Relaxed structures: InGaO3

In InGaO3, every Ga atom was replaced by Al or Sc. Each began in the structure of InGaO3, and the atoms and the lattice relaxed within its symmetry.

InGaO3 (R-3), relaxed in PBEsol (VASP):
{"group": "R-3", "cell": {"a": 5.242, "c": 14.116}, "sites": [["Ga", "6c", 0, 0, 0.3508], ["In", "6c", 0, 0, 0.1378], ["O", "18f", 0.0232, 0.6427, 0.9215]]}

InAlO3 (R-3), relaxed in PBEsol (VASP):
{"group": "R-3", "cell": {"a": 5.108, "c": 14.021}, "sites": [["Al", "6c", 0, 0, 0.3457], ["In", "6c", 0, 0, 0.1359], ["O", "18f", 0.018, 0.3845, 0.9243]]}

InScO3 (R-3), relaxed in PBEsol (VASP):
{"group": "R-3", "cell": {"a": 5.418, "c": 14.37}, "sites": [["In", "6c", 0, 0, 0.1417], ["O", "18f", 0.0089, 0.3027, 0.2522], ["Sc", "6c", 0, 0, 0.3547]]}

InScO3 (R-3), held on the lattice of InGaO3, relaxed in PBEsol (VASP):
{"group": "R-3", "cell": {"a": 5.242, "c": 14.116}, "sites": [["In", "6c", 0, 0, 0.1412], ["O", "18f", 0.0102, 0.3027, 0.2518], ["Sc", "6c", 0, 0, 0.3548]]}
